Relaxed structures: BeZn3Te4

Shear strain was applied to BeZn3Te4 between [1-100] and [0001]. The strain is the decrease of the right angle between them, in hundredths of a radian. Only the atoms relaxed in the strained cells.

BeZn3Te4 (P3m1), relaxed in PBEsol (VASP):
{"group": "P3m1", "cell": {"a": 4.199, "c": 13.874}, "sites": [["Be", "1b", "1/3", "2/3", 0.4999], ["Te", "1b", "1/3", "2/3", 0.1898], ["Te", "1b", "1/3", "2/3", 0.6761], ["Te", "1c", "2/3", "1/3", 0.4474], ["Te", "1c", "2/3", "1/3", 0.9332], ["Zn", "1b", "1/3", "2/3", 0.001], ["Zn", "1c", "2/3", "1/3", 0.2581], ["Zn", "1c", "2/3", "1/3", 0.7446]]}

BeZn3Te4 (P3m1), relaxed in LDA (GPAW):
{"group": "P3m1", "cell": {"a": 4.138, "c": 13.672}, "sites": [["Be", "1b", "1/3", "2/3", 0.4998], ["Te", "1b", "1/3", "2/3", 0.1896], ["Te", "1b", "1/3", "2/3", 0.6768], ["Te", "1c", "2/3", "1/3", 0.4468], ["Te", "1c", "2/3", "1/3", 0.9334], ["Zn", "1b", "1/3", "2/3", 0.001], ["Zn", "1c", "2/3", "1/3", 0.2576], ["Zn", "1c", "2/3", "1/3", 0.745]]}

BeZn3Te4 (P3m1), +1.8% shear strain between [1-100] and [0001], relaxed in PBEsol (VASP):
{"group": "Cm", "cell": {"a": 7.274, "b": 4.199, "c": 13.874, "beta": 91.03}, "sites": [["Be", "2a", 0.1662, 0.5, 0.4999], ["Te", "2a", 0.1652, 0.5, 0.1898], ["Te", "2a", 0.1673, 0.5, 0.6761], ["Te", "2a", 0.3319, 0, 0.4474], ["Te", "2a", 0.3325, 0, 0.9332], ["Zn", "2a", 0.1676, 0.5, 0.001], ["Zn", "2a", 0.3335, 0, 0.2581], ["Zn", "2a", 0.3358, 0, 0.7446]]}

BeZn3Te4 (P3m1), +3.6% shear strain between [1-100] and [0001], relaxed in PBEsol (VASP):
{"group": "Cm", "cell": {"a": 7.275, "b": 4.199, "c": 13.876, "beta": 92.06}, "sites": [["Be", "2a", 0.1656, 0.5, 0.4999], ["Te", "2a", 0.164, 0.5, 0.1898], ["Te", "2a", 0.168, 0.5, 0.6761], ["Te", "2a", 0.3304, 0, 0.4474], ["Te", "2a", 0.3314, 0, 0.9331], ["Zn", "2a", 0.1682, 0.5, 0.001], ["Zn", "2a", 0.334, 0, 0.2581], ["Zn", "2a", 0.3384, 0, 0.7447]]}

BeZn3Te4 (P3m1), +5.4% shear strain between [1-100] and [0001], relaxed in PBEsol (VASP):
{"group": "Cm", "cell": {"a": 7.276, "b": 4.199, "c": 13.879, "beta": 93.09}, "sites": [["Be", "2a", 0.1649, 0.5, 0.4999], ["Te", "2a", 0.1632, 0.5, 0.1897], ["Te", "2a", 0.1687, 0.5, 0.6761], ["Te", "2a", 0.3286, 0, 0.4474], ["Te", "2a", 0.3301, 0, 0.9331], ["Zn", "2a", 0.1688, 0.5, 0.001], ["Zn", "2a", 0.3349, 0, 0.2581], ["Zn", "2a", 0.3408, 0, 0.7447]]}

BeZn3Te4 (P3m1), +5.4% shear strain between [1-100] and [0001], relaxed in LDA (GPAW):
{"group": "Cm", "cell": {"a": 7.171, "b": 4.139, "c": 13.678, "beta": 93.09}, "sites": [["Be", "2a", 0.1651, 0.5, 0.4998], ["Te", "2a", 0.1634, 0.5, 0.1895], ["Te", "2a", 0.1684, 0.5, 0.6768], ["Te", "2a", 0.3287, 0, 0.4467], ["Te", "2a", 0.33, 0, 0.9333], ["Zn", "2a", 0.1688, 0.5, 0.001], ["Zn", "2a", 0.3352, 0, 0.2576], ["Zn", "2a", 0.3405, 0, 0.7451]]}

BeZn3Te4 (P3m1), +5.4% shear strain between [1-100] and [0001], relaxed in r2SCAN (GPAW):
{"group": "Cm", "cell": {"a": 7.311, "b": 4.219, "c": 13.942, "beta": 93.09}, "sites": [["Be", "2a", 0.1647, 0.5, 0.5005], ["Te", "2a", 0.1635, 0.5, 0.1894], ["Te", "2a", 0.1686, 0.5, 0.677], ["Te", "2a", 0.3288, 0, 0.4465], ["Te", "2a", 0.3303, 0, 0.9333], ["Zn", "2a", 0.1688, 0.5, 0.0009], ["Zn", "2a", 0.3349, 0, 0.2574], ["Zn", "2a", 0.3404, 0, 0.7451]]}
